Relaxed structures: SrS3

Films of SrS3 with (010) faces were cut to different thicknesses. Each has the bulk's composition, and bare surfaces. The in-plane lattice was held at the bulk's, and all atoms relaxed.

The (010) surface of SrS3 (Aea2), 4.0 Å film, relaxed in HSE06:
8
Lattice="7.2131 0 0 0 6.9899 0 0 0 15.7172" pbc="T T F"
S 6.174 1.049 6.569
S 2.567 2.446 6.569
S 0.207 0 7.859
Sr 3.689 0 7.859
Sr 0.083 3.495 7.859
S 3.814 3.495 7.859
S 2.567 4.544 9.148
S 6.174 5.941 9.148

The (010) surface of SrS3 (Aea2), 4.0 Å film, relaxed in PBEsol:
8
Lattice="7.0478 0 0 0 6.7426 0 0 0 15.7172" pbc="T T F"
S 6.03 0.986 6.502
S 2.506 2.385 6.502
S 0.227 0 7.859
Sr 3.585 0 7.859
Sr 0.061 3.371 7.859
S 3.751 3.371 7.859
S 2.506 4.358 9.215
S 6.03 5.756 9.215

The (010) surface of SrS3 (Aea2), 4.0 Å film, relaxed in r2SCAN:
8
Lattice="7.1634 0 0 0 6.9197 0 0 0 15.7172" pbc="T T F"
S 6.135 1.014 6.525
S 2.554 2.445 6.525
S 0.217 0 7.859
Sr 3.645 0 7.859
Sr 0.063 3.46 7.859
S 3.798 3.46 7.859
S 2.554 4.474 9.192
S 6.135 5.905 9.192

The (010) surface of SrS3 (Aea2), 8.1 Å film, relaxed in HSE06:
16
Lattice="7.2131 0 0 0 6.9899 0 0 0 19.7457" pbc="T T F"
S 6.127 1.02 6.475
S 2.52 2.475 6.475
S 0.219 0.024 7.721
S 3.826 3.471 7.721
Sr 3.653 0.22 8.001
Sr 0.046 3.275 8.001
S 2.639 4.558 9.048
S 6.245 5.927 9.048
S 2.639 1.063 10.698
S 6.245 2.432 10.698
Sr 3.653 3.715 11.745
Sr 0.046 6.77 11.745
S 0.219 3.519 12.025
S 3.826 6.966 12.025
S 6.127 4.515 13.271
S 2.52 5.97 13.271

The (010) surface of SrS3 (Aea2), 8.1 Å film, relaxed in PBEsol:
16
Lattice="7.0478 0 0 0 6.7426 0 0 0 19.7457" pbc="T T F"
S 5.997 0.974 6.424
S 2.474 2.398 6.424
S 0.242 0.083 7.773
S 3.766 3.288 7.773
Sr 3.555 0.161 7.966
Sr 0.031 3.21 7.966
S 2.553 4.361 9.12
S 6.077 5.753 9.12
S 2.553 0.989 10.626
S 6.077 2.382 10.626
Sr 3.555 3.533 11.78
Sr 0.031 6.581 11.78
S 0.242 3.455 11.973
S 3.766 6.659 11.973
S 5.997 4.345 13.321
S 2.474 5.769 13.321

The (010) surface of SrS3 (Aea2), 8.1 Å film, relaxed in r2SCAN:
16
Lattice="7.1634 0 0 0 6.9197 0 0 0 19.7457" pbc="T T F"
S 6.098 0.99 6.431
S 2.516 2.47 6.431
S 0.229 0.039 7.732
S 3.811 3.421 7.732
Sr 3.614 0.183 7.963
Sr 0.032 3.277 7.963
S 2.61 4.49 9.086
S 6.192 5.89 9.086
S 2.61 1.03 10.66
S 6.192 2.43 10.66
Sr 3.614 3.643 11.783
Sr 0.032 6.736 11.783
S 0.229 3.499 12.014
S 3.811 6.881 12.014
S 6.098 4.449 13.314
S 2.516 5.93 13.314

The (010) surface of SrS3 (Aea2), 12.1 Å film, relaxed in HSE06:
24
Lattice="7.2131 0 0 0 6.9899 0 0 0 23.7742" pbc="T T F"
S 6.164 1.025 6.476
S 2.557 2.47 6.476
S 0.246 0.107 7.794
S 3.853 3.388 7.794
Sr 3.668 0.14 7.94
Sr 0.061 3.355 7.94
S 2.665 4.493 9.101
S 6.272 5.992 9.101
S 2.541 0.998 10.585
S 6.148 2.497 10.585
S 3.8 0 11.887
Sr 7.152 0 11.887
S 0.194 3.495 11.887
Sr 3.545 3.495 11.887
S 6.148 4.493 13.189
S 2.541 5.992 13.189
S 6.272 0.998 14.673
S 2.665 2.497 14.673
Sr 0.061 3.635 15.834
Sr 3.668 6.85 15.834
S 3.853 3.602 15.98
S 0.246 6.883 15.98
S 2.557 4.52 17.298
S 6.164 5.965 17.298

The (010) surface of SrS3 (Aea2), 12.1 Å film, relaxed in PBEsol:
24
Lattice="7.0478 0 0 0 6.7426 0 0 0 23.7742" pbc="T T F"
S 6.049 0.982 6.443
S 2.525 2.39 6.443
S 0.283 0.154 7.843
S 3.807 3.217 7.843
Sr 3.59 0.098 7.93
Sr 0.066 3.273 7.93
S 2.593 4.325 9.152
S 6.117 5.788 9.152
S 2.436 0.939 10.526
S 5.96 2.432 10.526
S 3.703 0 11.887
Sr 6.964 0 11.887
S 0.18 3.371 11.887
Sr 3.44 3.371 11.887
S 5.96 4.311 13.248
S 2.436 5.803 13.248
S 6.117 0.954 14.622
S 2.593 2.417 14.622
Sr 0.066 3.469 15.845
Sr 3.59 6.645 15.845
S 3.807 3.525 15.931
S 0.283 6.589 15.931
S 2.525 4.353 17.332
S 6.049 5.761 17.332

The (010) surface of SrS3 (Aea2), 12.1 Å film, relaxed in r2SCAN:
24
Lattice="7.1634 0 0 0 6.9197 0 0 0 23.7742" pbc="T T F"
S 6.133 0.996 6.421
S 2.551 2.464 6.421
S 0.256 0.111 7.78
S 3.838 3.349 7.78
Sr 3.633 0.118 7.902
Sr 0.051 3.342 7.902
S 2.638 4.441 9.11
S 6.22 5.938 9.11
S 2.518 0.975 10.552
S 6.099 2.485 10.552
S 3.778 0 11.887
Sr 7.099 0 11.887
S 0.197 3.46 11.887
Sr 3.517 3.46 11.887
S 6.099 4.435 13.222
S 2.518 5.945 13.222
S 6.22 0.981 14.664
S 2.638 2.478 14.664
Sr 0.051 3.578 15.872
Sr 3.633 6.802 15.872
S 3.838 3.571 15.994
S 0.256 6.809 15.994
S 2.551 4.456 17.353
S 6.133 5.924 17.353

The (010) surface of SrS3 (Aea2), 16.1 Å film, relaxed in HSE06:
32
Lattice="7.2131 0 0 0 6.9899 0 0 0 27.8027" pbc="T T F"
S 6.233 1.023 6.467
S 2.627 2.472 6.467
S 0.315 0.113 7.791
S 3.921 3.382 7.791
Sr 3.744 0.163 7.944
Sr 0.138 3.332 7.944
S 2.736 4.53 9.066
S 6.343 5.955 9.066
S 2.482 1.013 10.529
S 6.089 2.482 10.529
Sr 3.493 3.518 11.851
Sr 7.1 6.967 11.851
S 3.75 0.207 11.953
S 0.144 3.288 11.953
S 6.127 4.412 13.176
S 2.52 6.073 13.176
S 6.127 0.917 14.626
S 2.52 2.578 14.626
S 3.75 3.702 15.85
S 0.144 6.783 15.85
Sr 3.493 0.023 15.952
Sr 7.1 3.472 15.952
S 2.482 4.508 17.274
S 6.089 5.977 17.274
S 2.736 1.035 18.736
S 6.343 2.46 18.736
Sr 3.744 3.658 19.859
Sr 0.138 6.827 19.859
S 0.315 3.607 20.012
S 3.921 6.877 20.012
S 6.233 4.517 21.336
S 2.627 5.967 21.336

The (010) surface of SrS3 (Aea2), 16.1 Å film, relaxed in PBEsol:
32
Lattice="7.0478 0 0 0 6.7426 0 0 0 27.8027" pbc="T T F"
S 6.155 0.979 6.448
S 2.631 2.393 6.448
S 0.387 0.142 7.845
S 3.911 3.229 7.845
Sr 3.708 0.136 7.956
Sr 0.184 3.235 7.956
S 2.696 4.38 9.12
S 6.22 5.734 9.12
S 2.354 0.955 10.47
S 5.878 2.416 10.47
Sr 3.365 3.398 11.859
Sr 6.889 6.716 11.859
S 3.633 0.236 11.958
S 0.109 3.136 11.958
S 5.921 4.238 13.22
S 2.397 5.876 13.22
S 5.921 0.867 14.583
S 2.397 2.504 14.583
S 3.633 3.607 15.845
S 0.109 6.507 15.845
Sr 3.365 0.027 15.943
Sr 6.889 3.344 15.943
S 2.354 4.326 17.332
S 5.878 5.788 17.332
S 2.696 1.009 18.683
S 6.22 2.362 18.683
Sr 3.708 3.508 19.846
Sr 0.184 6.606 19.846
S 0.387 3.514 19.957
S 3.911 6.6 19.957
S 6.155 4.35 21.354
S 2.631 5.764 21.354

The (010) surface of SrS3 (Aea2), 16.1 Å film, relaxed in r2SCAN:
32
Lattice="7.1634 0 0 0 6.9197 0 0 0 27.8027" pbc="T T F"
S 6.205 0.994 6.403
S 2.623 2.466 6.403
S 0.326 0.111 7.764
S 3.908 3.348 7.764
Sr 3.714 0.142 7.896
Sr 0.132 3.318 7.896
S 2.71 4.48 9.065
S 6.292 5.9 9.065
S 2.459 0.99 10.488
S 6.041 2.47 10.488
Sr 3.464 3.483 11.843
Sr 7.046 6.897 11.843
S 3.728 0.193 11.933
S 0.146 3.267 11.933
S 6.075 4.366 13.192
S 2.493 6.014 13.192
S 6.075 0.906 14.611
S 2.493 2.554 14.611
S 3.728 3.653 15.87
S 0.146 6.727 15.87
Sr 3.464 0.023 15.96
Sr 7.046 3.437 15.96
S 2.459 4.45 17.315
S 6.041 5.93 17.315
S 2.71 1.02 18.738
S 6.292 2.44 18.738
Sr 3.714 3.602 19.906
Sr 0.132 6.778 19.906
S 0.326 3.571 20.039
S 3.908 6.808 20.039
S 6.205 4.454 21.4
S 2.623 5.926 21.4
